Tetragonal TaAgCu2 from first principles

TaAgCu2 was built from TaAgAl2 (P4/mmm) by replacing Al by Cu.

r2SCAN: meta-GGA DFT (our DFT code), gave the structure
PBEsol: plane-wave DFT (our DFT code), relaxed for itself

Computing times, on virtual CPUs of a shared AMD EPYC server
Method | k-points | One run
r2SCAN (our DFT code) | 14×14×5 | 36 s on 1 CPU
PBEsol (our DFT code) | 14×14×5 | 20 s on 1 CPU
OFR2 (VASP) | 14×14×5 | not given
rSCAN (VASP) | 14×14×5 | not given
HSE06 (our DFT code) | 11×11×4 | 31 s on 4 CPUs
HISS+SOC (our DFT code) | 11×11×4 | 1.7 min on 12 CPUs
One run is the wall time to compute the 4-atom cell from scratch, at fixed geometry with those k-points, plus any analysis of its bands, orbitals and charges, which differs between methods.

The plasma energy is the unscreened one, from the bands' slopes on the Fermi surface, which was sampled on a fine grid of its own, and not on the k-mesh. It is not the plasmon's energy, which is shifted by transitions between bands. Among metals that have been measured, Drude fits to optical data mostly come within 10% of such values for simple and noble metals. They are up to about 40% lower for transition metals and their compounds, and lower still for strongly correlated ones. The mean over directions is a root mean square. Spin-orbit coupling can matter with Ta: in tests on metals with 5d elements, it lowered the plasma energy by 5% typically and 17% at most. The resistivity is only the part that phonons cause in a perfect, ordered crystal, by the Boltzmann equation with harmonic phonons and no thermal expansion. In tests, half of 74 compounds measured 1.1 to 2 times r2SCAN's value, or 1.2 to 2.1 times PBEsol's, in part from their defects. A quarter measured more, carbides often several times as much, and a few about a third less than was computed. Spin-orbit coupling is left out, and can matter with Ta: in tests with Ta, W, Re, Ir and Pt, leaving it out put the resistivity 4 to 36% low. The mean over directions is the inverse of the mean conductivity, and is near a polycrystal's value.

Tetragonal, P4/mmm (No. 123), with a = 2.805 Å, c = 7.432 Å
Cu 2h (1/2, 1/2, 0.252)
Ag 1b (0, 0, 1/2)
Ta 1a (0, 0, 0)

At 0 K, r2SCAN finds an imaginary vibration in a supercell of 576 atoms, which may only come from too few k-points, though PBEsol finds no imaginary vibration in a supercell of 200 atoms. In r2SCAN it is unstable against its elements.

Formation energy (eV/atom): r2SCAN gives 0.142, PBEsol gives 0.119
Volume per atom (Å³): r2SCAN gives 14.62, PBEsol gives 14.33
Resistivity from phonons at 300 K (mean over directions), in μΩ cm: PBEsol gives 23.4
Drude plasma energy (mean over directions), in eV: r2SCAN gives 5.88, PBEsol gives 5.87

It has no band gap in r2SCAN. It has none in HSE06 or HISS+SOC either. The force field EAM has no result, as it relaxes the parent to another structure.